Relaxed structures: CaHfN2

In CaHfN2, every Ca atom was replaced by Zn or Sr. Each began in the structure of CaHfN2, and the atoms and the lattice relaxed within its symmetry.

CaHfN2 (R-3m), relaxed in r2SCANh (VASP):
{"group": "R-3m", "cell": {"a": 3.269, "c": 16.745}, "sites": [["Ca", "3a", 0, 0, 0], ["Hf", "3b", 0, 0, 0.5], ["N", "6c", 0, 0, 0.2371]]}

CaHfN2 (R-3m), relaxed in HSE06 (VASP):
{"group": "R-3m", "cell": {"a": 3.268, "c": 16.738}, "sites": [["Ca", "3a", 0, 0, 0], ["Hf", "3b", 0, 0, 0.5], ["N", "6c", 0, 0, 0.2371]]}

ZnHfN2 (R-3m), unstable to distortion according to a learned potential, relaxed in PBEsol (Quantum ESPRESSO):
{"group": "R-3m", "cell": {"a": 3.202, "c": 14.858}, "sites": [["Hf", "3b", 0, 0, 0.5], ["N", "6c", 0, 0, 0.2454], ["Zn", "3a", 0, 0, 0]]}

ZnHfN2 (R-3m), unstable to distortion according to a learned potential, relaxed in r2SCANh (VASP):
{"group": "R-3m", "cell": {"a": 3.192, "c": 14.992}, "sites": [["Hf", "3b", 0, 0, 0.5], ["N", "6c", 0, 0, 0.2448], ["Zn", "3a", 0, 0, 0]]}

ZnHfN2 (R-3m), unstable to distortion according to a learned potential, relaxed in HSE06 (VASP):
{"group": "R-3m", "cell": {"a": 3.194, "c": 15.024}, "sites": [["Hf", "3b", 0, 0, 0.5], ["N", "6c", 0, 0, 0.2444], ["Zn", "3a", 0, 0, 0]]}

SrHfN2 (R-3m), relaxed in r2SCANh (VASP):
{"group": "R-3m", "cell": {"a": 3.329, "c": 17.69}, "sites": [["Hf", "3b", 0, 0, 0.5], ["N", "6c", 0, 0, 0.2324], ["Sr", "3a", 0, 0, 0]]}

SrHfN2 (R-3m), relaxed in HSE06 (VASP):
{"group": "R-3m", "cell": {"a": 3.329, "c": 17.668}, "sites": [["Hf", "3b", 0, 0, 0.5], ["N", "6c", 0, 0, 0.2325], ["Sr", "3a", 0, 0, 0]]}

SrHfN2 (R-3m), held on the lattice of CaHfN2, relaxed in r2SCAN (VASP):
{"group": "R-3m", "cell": {"a": 3.274, "c": 16.761}, "sites": [["Hf", "3b", 0, 0, 0.5], ["N", "6c", 0, 0, 0.2337], ["Sr", "3a", 0, 0, 0]]}

SrHfN2 (R-3m), held on the lattice of CaHfN2, relaxed in PBEsol (Quantum ESPRESSO):
{"group": "R-3m", "cell": {"a": 3.265, "c": 16.646}, "sites": [["Hf", "3b", 0, 0, 0.5], ["N", "6c", 0, 0, 0.2344], ["Sr", "3a", 0, 0, 0]]}

SrHfN2 (R-3m), held on the lattice of CaHfN2, relaxed in r2SCANh (VASP):
{"group": "R-3m", "cell": {"a": 3.269, "c": 16.745}, "sites": [["Hf", "3b", 0, 0, 0.5], ["N", "6c", 0, 0, 0.2336], ["Sr", "3a", 0, 0, 0]]}

SrHfN2 (R-3m), held on the lattice of CaHfN2, relaxed in HSE06 (VASP):
{"group": "R-3m", "cell": {"a": 3.268, "c": 16.738}, "sites": [["Hf", "3b", 0, 0, 0.5], ["N", "6c", 0, 0, 0.2337], ["Sr", "3a", 0, 0, 0]]}
